Crystal record: Na2CdTiO4 (I-4)

The starting structure is a calculated one from the Alexandria database (agm004763123).

HSE06: hybrid DFT (our DFT code), gave the structure
r2SCAN: meta-GGA DFT (our DFT code), relaxed for itself
MACE-MPA-0: machine-learned potential, relaxed for itself
MS-PBEl: meta-GGA DFT (VASP), at the HSE06 geometry

Computing times, on virtual CPUs of a shared AMD EPYC server
Method | k-points | One run
HSE06 (our DFT code) | 7×7×7 | 1.7 min on 4 CPUs
r2SCAN (our DFT code) | 7×7×7 | 53 s on 1 CPU
MS-PBEl (VASP) | 7×7×7 | not given
r2SCAN+D3(BJ)-ATM (our DFT code) | 7×7×7 | 25 s on 1 CPU
N12-SX (VASP) | 4×4×4 | not given
G0W0@r2SCAN (VASP) | 6×6×6 | not given
MACE-MPA-0 | n/a | under 1 s on 1 CPU
One run is the wall time to compute the 8-atom cell from scratch, at fixed geometry with those k-points, plus any analysis of its bands, orbitals and charges, which differs between methods.

MS-PBEl is a meta-GGA “made simple”, meant for molecules on metals. MS-PBEl typically makes a semiconductor's gap 0.7 eV too narrow.

The crystal is tetragonal (I-4). Its primitive cell in extended XYZ format, in Å:
8
Lattice="-2.5513 2.5513 4.6351 2.5513 -2.5513 4.6351 2.5513 2.5513 -4.6351" pbc="T T T"
O 1.442 -1.004 5.922
O 1.547 1.109 -1.287
O 1.109 3.556 1.287
O 1.004 1.442 3.348
Na 0 0 0
Na 2.551 0 2.318
Ti 0 2.551 2.318
Cd 0 0 4.635

Na has 4 O at 2.30 to 2.35 Å; Ti has 4 O at 1.82 Å; Cd has 4 O at 2.18 Å.

Property | Method and value
Band gap (eV) | HSE06 gives 4.34, r2SCAN gives 3.29, MS-PBEl gives 3.21
Formation energy (eV/atom) | HSE06 gives −2.144, r2SCAN gives −2.259, MACE-MPA-0 gives −2.199
Volume per atom (Å³) | HSE06 gives 15.09, r2SCAN gives 14.98, MACE-MPA-0 gives 15.66
Bulk modulus (GPa) | MACE-MPA-0 gives 59
Harmonic-mean electron mass (m_e) | r2SCAN gives 0.652, MS-PBEl gives 0.659
Harmonic-mean hole mass (m_e) | r2SCAN gives 2.89, MS-PBEl gives 3.05
Shear modulus (GPa) | MACE-MPA-0 gives 21
Debye temperature from elasticity (K) | MACE-MPA-0 gives 322
Highest TO phonon at Γ (cm⁻¹) | MACE-MPA-0 gives 700

In HSE06 the gap is indirect.

At 0 K, PBEsol in our DFT code finds no imaginary vibration at the zone centre.